Relaxed structures: Ni2Ag3Cu2Ga

Biaxial strain was applied to Ni2Ag3Cu2Ga in the (001) plane. Positive strain is tensile. Indices refer to the conventional cell of the ordered crystal (Pmmm). On the tetragonal axes of the simpler crystal in which Ni and Cu aren't told apart, (001) is of the type {001}. The atoms and the rest of the lattice relaxed, so that the only stress is the imposed one.

Ni2Ag3Cu2Ga (Pmmm), -1% biaxial strain in the (001) plane, relaxed in PBE (Quantum ESPRESSO) (doubtful):
{"group": "Pmmm", "cell": {"a": 3.782, "b": 4.008, "c": 7.437}, "sites": [["Ag", "1d", 0.5, 0, 0.5], ["Ag", "1e", 0, 0.5, 0], ["Ag", "1g", 0, 0.5, 0.5], ["Cu", "2t", 0.5, 0.5, 0.2474], ["Ga", "1b", 0.5, 0, 0], ["Ni", "2q", 0, 0, 0.233]]}

Ni2Ag3Cu2Ga (Pmmm), -2% biaxial strain in the (001) plane, relaxed in PBE (Quantum ESPRESSO) (doubtful):
{"group": "Pmmm", "cell": {"a": 3.744, "b": 3.968, "c": 7.541}, "sites": [["Ag", "1d", 0.5, 0, 0.5], ["Ag", "1e", 0, 0.5, 0], ["Ag", "1g", 0, 0.5, 0.5], ["Cu", "2t", 0.5, 0.5, 0.2473], ["Ga", "1b", 0.5, 0, 0], ["Ni", "2q", 0, 0, 0.2337]]}

Ni2Ag3Cu2Ga (Pmmm), -3% biaxial strain in the (001) plane, relaxed in PBE (Quantum ESPRESSO) (doubtful):
{"group": "Pmmm", "cell": {"a": 3.705, "b": 3.927, "c": 7.645}, "sites": [["Ag", "1d", 0.5, 0, 0.5], ["Ag", "1e", 0, 0.5, 0], ["Ag", "1g", 0, 0.5, 0.5], ["Cu", "2t", 0.5, 0.5, 0.2474], ["Ga", "1b", 0.5, 0, 0], ["Ni", "2q", 0, 0, 0.2342]]}

Ni2Ag3Cu2Ga (Pmmm), -3% biaxial strain in the (001) plane, other dimensions held, relaxed in PBE (Quantum ESPRESSO) (doubtful):
{"group": "Pmmm", "cell": {"a": 3.705, "b": 3.927, "c": 7.323}, "sites": [["Ag", "1d", 0.5, 0, 0.5], ["Ag", "1e", 0, 0.5, 0], ["Ag", "1g", 0, 0.5, 0.5], ["Cu", "2t", 0.5, 0.5, 0.2471], ["Ga", "1b", 0.5, 0, 0], ["Ni", "2q", 0, 0, 0.2349]]}
